Relaxed structures: InAl3Sb2As2

In InAl3Sb2As2, one Sb atom in 8 was replaced by Si, S or Se. All runs used one cell of 32 atoms, in which the atoms and the lattice relaxed.

Si substituting for Sb in InAl3Sb2As2 (C2), 1 in 8, relaxed in PBEsol:
32
Lattice="5.9789 5.98 -0.0021 -5.9745 5.9757 0.008 5.9669 0.0081 11.9184" pbc="T T T"
In -2.972 3.144 0.006
Al -0.008 5.809 0.011
As 1.45 4.523 1.52
Sb -1.449 7.439 1.516
Sb 4.583 7.4 1.517
As 1.415 10.569 1.529
Al 2.845 5.978 2.946
Al 0.162 2.998 2.978
Al -3.138 5.996 2.977
Al 0.154 8.99 2.957
As 1.562 1.564 4.438
Sb -1.559 4.422 4.42
Sb 4.418 4.426 4.419
As 1.569 7.545 4.391
Al 2.992 2.842 5.986
In 0.004 6.121 5.973
In 5.964 6.115 6.001
Al 2.981 8.815 5.969
As 4.428 1.581 7.532
Sb 1.571 4.442 7.541
Sb 7.521 4.401 7.539
As 4.374 7.537 7.541
Al 9.135 5.977 8.945
Al 5.798 8.995 8.943
Al 5.903 2.894 9.054
Al 3.035 6.078 9.064
As 4.555 4.564 10.348
Si 1.403 7.397 10.357
Sb 7.401 7.418 10.378
As 4.545 10.531 10.416
In 8.825 3.005 11.767
Al 0.093 5.924 11.813

S substituting for Sb in InAl3Sb2As2 (C2), 1 in 8, spin-polarized, relaxed in PBEsol:
32
Lattice="6.016 6.017 -0.0037 -5.9919 5.993 0.0376 5.9624 0.0459 11.7681" pbc="T T T"
In -2.998 3.141 0.04
Al -0.005 5.844 0.034
As 1.435 4.533 1.525
Sb -1.483 7.456 1.512
Sb 4.653 7.452 1.491
As 1.45 10.67 1.497
Al 2.883 6.011 2.889
Al 0.132 9.081 2.883
Al 0.176 3 3.001
Al -3.176 6.05 3.002
As 1.584 7.615 4.278
Sb -1.578 4.441 4.38
Sb 4.439 4.459 4.362
As 1.551 1.562 4.479
In 0.015 6.188 5.849
Al 3.031 2.898 5.945
Al 2.971 8.869 5.891
In 5.94 6.131 6.002
As 4.479 1.589 7.449
Sb 1.542 4.489 7.445
Sb 7.553 4.397 7.492
As 4.325 7.593 7.51
Al 9.152 6.06 8.814
Al 5.837 9.04 8.829
Al 5.891 2.941 8.966
Al 3.021 6.071 8.973
S 1.366 7.394 10.249
As 4.624 10.652 10.233
As 4.549 4.593 10.266
Sb 7.425 7.47 10.267
In 8.93 3.202 11.622
Al 0.051 5.987 11.658
